Crystal record: La6FeCoC8 (P-1)

La6FeCoC8 was derived from Ca3CoC4 (C2/m) by replacing Ca by Ba, then replacing 50% of the Co by Fe in an ordered pattern, then replacing Ba by La.

How was it computed?
Structure relaxed by PBEsol in a DFT program. Relaxed separately: the hybrid HSE06 and the machine-learned potential PET-OMat-S.

Computing times, on virtual CPUs of a shared AMD EPYC server
Method | k-points | One run
PBEsol | 5×5×4 | 2 min on 1 CPU
r2SCAN | 5×5×4 | 1.6 min on 1 CPU
HSE06 | 5×5×4 | 87 s on 6 CPUs
PET-OMat-S | n/a | under 1 s on 1 CPU
PBEsol+DMFT (w2dynamics) | 6×6×4 | not given
One run is the wall time to compute the 16-atom cell from scratch, at fixed geometry with those k-points, plus any analysis of its bands, orbitals and charges, which differs between methods. DMFT's k-points and times are for primitive cells, which can have fewer atoms, and one run covers its bands and all the iterations of its loop.

The properties listed below are for a state with no moment on Co or Fe. The formation energy's elemental references include diamond-cubic C. HSE06 tends to make a metal's bands too wide and its moments too large, so a GGA is often nearer to measurement. The density of states is a broadened average over interpolated bands, and can be 20% or more from the value at the Fermi level itself.

Where are the atoms?
The crystal is triclinic (P-1). Its primitive cell in extended XYZ format, in Å:
16
Lattice="-0.48 -3.7537 4.266 0.4745 -3.7489 -4.2621 8.2435 1.8822 -0.3295" pbc="T T T"
C 5.609 -3.749 -1.19
C 5.604 0.001 -1.162
C 2.634 -5.622 0.836
C 2.629 -1.872 0.864
C 6.827 -3.745 -1.737
C 6.824 0.004 -1.719
C 1.414 -5.625 1.393
C 1.411 -1.875 1.412
La 0 0 0
La -0.003 -3.751 0.002
La 3.016 -3.737 -1.317
La 2.54 -3.756 2.951
La 5.698 -1.865 -3.276
La 5.222 -1.884 0.992
Fe 0.237 -1.874 -2.131
Co -0.24 -1.877 2.133

What is known of its stability?
At 0 K, PET-OMat-S finds a vibration that is very soft or unstable.

What does the calculation predict?
Property | PBEsol | HSE06 | PET-OMat-S
Formation energy (eV/atom) | −0.238 | −0.156 | −0.263
Volume per atom (Å³) | 16.41 | 16.85 | 17.18
Bulk modulus (GPa) | n/a | n/a | 89
Density of states within 0.4 eV of E_F (states/eV per atom) | 0.46 | 0.27 | n/a

It has no band gap in PBEsol. It has none in HSE06 either. Dynamical mean-field theory (PBEsol+DMFT in w2dynamics; U = 7.3 eV and J = 0.88 eV on Co d; U = 6.6 eV and J = 0.82 eV on Fe d; no 4f states) describes the paramagnet at 600 K. Such results depend on U and J. The paramagnet is a Fermi liquid. It has a mass enhancement of 1.5 and unscreened d moments of up to 0.7 μB.